Monoclinic HfTiWAl2Ga from first principles

This crystal was derived from Hf2WAl3 (R-3m) by replacing 33.3% of the Al by Ga in an ordered pattern, then making a 2 + 2 superlattice of Hf and Ti (100) planes (on the ordered crystal's own axes).

Method
We optimised the atoms and lattice with plane-wave r2SCAN in our DFT code, keeping the symmetry. For comparison we relaxed it with the hybrid HSE06 (our DFT code), PBEsol (our DFT code) and the machine-learned potential PET-OMat-S.

Computing times, on virtual CPUs of a shared AMD EPYC server
Method | k-points | One run
r2SCAN (our DFT code) | 6×6×4 | 98 s on 1 CPU
r2SCAN (VASP) | 6×6×4 | not given
PBEsol (our DFT code) | 6×6×4 | 60 s on 1 CPU
rSCAN (VASP) | 6×6×4 | not given
rMS-RPBEl (VASP) | 6×6×4 | not given
HSE06 (our DFT code) | 6×6×4 | 90 s on 6 CPUs
PET-OMat-S | n/a | under 1 s on 1 CPU
One run is the wall time to compute the 12-atom cell from scratch, at fixed geometry with those k-points, plus any analysis of its bands, orbitals and charges, which differs between methods.

HSE06 tends to make a metal's bands too wide and its moments too large, so a GGA is often nearer to measurement. The density of states is a broadened average over interpolated bands, and can be 20% or more from the value at the Fermi level itself.

Structure
The crystal is monoclinic, P2/m (No. 10), with a = 5.242 Å, b = 5.186 Å, c = 7.348 Å, β = 91.3°. Its sites are Ga 1d (1/2, 0, 0), 1f (0, 1/2, 1/2); Al 4o (0.249, 0.248, 0.747); Ti 2m (0.263, 0, 0.373); Hf 2n (0.242, 1/2, 0.132); W 1a (0, 0, 0), 1h (1/2, 1/2, 1/2).

Properties
Formation energy (eV/atom): r2SCAN gives −0.347, HSE06 gives −0.340, PBEsol gives −0.304, PET-OMat-S gives −0.289
Volume per atom (Å³): r2SCAN gives 16.64, HSE06 gives 16.67, PBEsol gives 16.43, PET-OMat-S gives 16.92
Bulk modulus (GPa): PBEsol gives 150, PET-OMat-S gives 140
Density of states within 0.4 eV of E_F (states/eV per atom): r2SCAN gives 0.59, HSE06 gives 0.45, PBEsol gives 0.66
Shear modulus (GPa): PBEsol gives 96, PET-OMat-S gives 80
Debye temperature from elasticity (K): PBEsol gives 423, PET-OMat-S gives 389

It has no band gap in r2SCAN, and the states at the Fermi level are mainly Ti d and Hf d. It has none in HSE06 either.

Stability
At 0 K, PBEsol finds no imaginary vibration at the zone centre.